Relaxed structures: HfNb2MoN4

Biaxial strain was applied to HfNb2MoN4 in the (001) plane. Positive strain is tensile. Indices refer to the conventional cell of the ordered crystal (P2/m). The atoms and the rest of the lattice relaxed, so that the only stress is the imposed one.

HfNb2MoN4 (P2/m), +1% biaxial strain in the (001) plane, relaxed in PBEsol (VASP):
{"group": "P2/m", "cell": {"a": 5.087, "b": 2.954, "c": 5.751, "beta": 90.09}, "sites": [["Hf", "1a", 0, 0, 0], ["Mo", "1h", 0.5, 0.5, 0.5], ["N", "2m", 0.3379, 0, 0.2531], ["N", "2n", 0.17, 0.5, 0.7475], ["Nb", "1c", 0, 0, 0.5], ["Nb", "1e", 0.5, 0.5, 0]]}

HfNb2MoN4 (P2/m), +2% biaxial strain in the (001) plane, relaxed in PBEsol (VASP):
{"group": "P2/m", "cell": {"a": 5.138, "b": 2.984, "c": 5.724, "beta": 90.08}, "sites": [["Hf", "1a", 0, 0, 0], ["Mo", "1h", 0.5, 0.5, 0.5], ["N", "2m", 0.3379, 0, 0.2526], ["N", "2n", 0.1697, 0.5, 0.7479], ["Nb", "1c", 0, 0, 0.5], ["Nb", "1e", 0.5, 0.5, 0]]}

HfNb2MoN4 (P2/m), +3% biaxial strain in the (001) plane, relaxed in PBEsol (VASP):
{"group": "P2/m", "cell": {"a": 5.188, "b": 3.013, "c": 5.695, "beta": 90.08}, "sites": [["Hf", "1a", 0, 0, 0], ["Mo", "1h", 0.5, 0.5, 0.5], ["N", "2m", 0.3377, 0, 0.2521], ["N", "2n", 0.1694, 0.5, 0.7484], ["Nb", "1c", 0, 0, 0.5], ["Nb", "1e", 0.5, 0.5, 0]]}

HfNb2MoN4 (P2/m), +3% biaxial strain in the (001) plane, other dimensions held, relaxed in PBEsol (VASP):
{"group": "P2/m", "cell": {"a": 5.188, "b": 3.013, "c": 5.777, "beta": 90.08}, "sites": [["Hf", "1a", 0, 0, 0], ["Mo", "1h", 0.5, 0.5, 0.5], ["N", "2m", 0.3376, 0, 0.2524], ["N", "2n", 0.1695, 0.5, 0.7482], ["Nb", "1c", 0, 0, 0.5], ["Nb", "1e", 0.5, 0.5, 0]]}
